Relaxed structures: TlBr

Sheets with different numbers of (010) layers were taken from layered TlBr, stacked as in the bulk. Each sheet stands free in vacuum, and its atoms and in-plane lattice relaxed.

TlBr (Cmcm), relaxed in r2SCAN+rVV10 (VASP):
{"group": "Cmcm", "cell": {"a": 4.313, "b": 12.243, "c": 4.979}, "sites": [["Br", "4c", 0, 0.3634, 0.75], ["Tl", "4c", 0, 0.1085, 0.75]]}

TlBr (Cmcm), relaxed in rev-vdW-DF2 (VASP):
{"group": "Cmcm", "cell": {"a": 4.343, "b": 12.344, "c": 5.008}, "sites": [["Br", "4c", 0, 0.3663, 0.75], ["Tl", "4c", 0, 0.1115, 0.75]]}

TlBr (Cmcm), relaxed in LDA (SIESTA):
{"group": "Cmcm", "cell": {"a": 4.207, "b": 11.865, "c": 4.884}, "sites": [["Br", "4c", 0, 0.3672, 0.75], ["Tl", "4c", 0, 0.1078, 0.75]]}

A sheet of TlBr (Cmcm), 1 layer, relaxed in r2SCAN+rVV10 (VASP):
4
Lattice="4.6014 0 0 0 4.6014 0 0 0 16.4152" pbc="T T F"
Tl 0 1.15 6.453
Br 2.301 3.451 6.89
Br 0 1.15 9.525
Tl 2.301 3.451 9.962

A sheet of TlBr (Cmcm), 1 layer, relaxed in rev-vdW-DF2 (VASP):
4
Lattice="4.6465 0 0 0 4.6465 0 0 0 16.4152" pbc="T T F"
Tl 0 1.162 6.487
Br 2.323 3.485 6.824
Br 0 1.162 9.591
Tl 2.323 3.485 9.928

A sheet of TlBr (Cmcm), 1 layer, relaxed in LDA (SIESTA):
4
Lattice="4.4682 0 0 0 4.4682 0 0 0 16.4152" pbc="T T F"
Tl 0 1.117 6.474
Br 2.234 3.351 6.914
Br 0 1.117 9.501
Tl 2.234 3.351 9.941

A sheet of TlBr (Cmcm), 2 layers, relaxed in r2SCAN+rVV10 (VASP):
8
Lattice="4.4687 0 0 0 4.767 0 0 0 22.5945" pbc="T T F"
Tl 0 1.192 6.478
Br 2.234 3.575 6.862
Br 0 1.192 9.56
Tl 2.234 3.575 9.955
Tl 2.234 1.192 12.64
Br 0 3.575 13.034
Br 2.234 1.192 15.732
Tl 0 3.575 16.117

A sheet of TlBr (Cmcm), 2 layers, relaxed in rev-vdW-DF2 (VASP):
8
Lattice="4.5182 0 0 0 4.7879 0 0 0 22.5945" pbc="T T F"
Tl 0 1.197 6.476
Br 2.259 3.591 6.786
Br 0 1.197 9.586
Tl 2.259 3.591 9.903
Tl 2.259 1.197 12.691
Br 0 3.591 13.008
Br 2.259 1.197 15.809
Tl 0 3.591 16.118

A sheet of TlBr (Cmcm), 2 layers, relaxed in LDA (SIESTA):
8
Lattice="4.3632 0 0 0 4.644 0 0 0 22.5945" pbc="T T F"
Tl 0 1.161 6.619
Br 2.182 3.483 6.971
Br 0 1.161 9.655
Tl 2.182 3.483 10.018
Tl 2.182 1.161 12.576
Br 0 3.483 12.94
Br 2.182 1.161 15.624
Tl 0 3.483 15.975

A sheet of TlBr (Cmcm), 4 layers, relaxed in r2SCAN+rVV10 (VASP):
16
Lattice="4.3957 0 0 0 4.8606 0 0 0 34.9531" pbc="T T F"
Tl 0 1.215 6.519
Br 2.198 3.645 6.886
Br 0 1.215 9.601
Tl 2.198 3.645 9.982
Tl 2.198 1.215 12.655
Br 0 3.645 13.027
Br 2.198 1.215 15.768
Tl 0 3.645 16.14
Tl 0 1.215 18.814
Br 2.198 3.645 19.185
Br 0 1.215 21.926
Tl 2.198 3.645 22.298
Tl 2.198 1.215 24.971
Br 0 3.645 25.352
Br 2.198 1.215 28.067
Tl 0 3.645 28.434

A sheet of TlBr (Cmcm), 4 layers, relaxed in rev-vdW-DF2 (VASP):
16
Lattice="4.4388 0 0 0 4.8958 0 0 0 34.9531" pbc="T T F"
Tl 0 1.224 6.538
Br 2.219 3.672 6.825
Br 0 1.224 9.645
Tl 2.219 3.672 9.942
Tl 2.219 1.224 12.689
Br 0 3.672 12.982
Br 2.219 1.224 15.814
Tl 0 3.672 16.107
Tl 0 1.224 18.846
Br 2.219 3.672 19.139
Br 0 1.224 21.971
Tl 2.219 3.672 22.264
Tl 2.219 1.224 25.011
Br 0 3.672 25.308
Br 2.219 1.224 28.129
Tl 0 3.672 28.415

A sheet of TlBr (Cmcm), 4 layers, relaxed in LDA (SIESTA):
16
Lattice="4.2943 0 0 0 4.7486 0 0 0 34.9531" pbc="T T F"
Tl 0 1.187 6.871
Br 2.147 3.561 7.19
Br 0 1.187 9.904
Tl 2.147 3.561 10.241
Tl 2.147 1.187 12.796
Br 0 3.561 13.134
Br 2.147 1.187 15.861
Tl 0 3.561 16.199
Tl 0 1.187 18.754
Br 2.147 3.561 19.092
Br 0 1.187 21.819
Tl 2.147 3.561 22.157
Tl 2.147 1.187 24.713
Br 0 3.561 25.049
Br 2.147 1.187 27.763
Tl 0 3.561 28.082
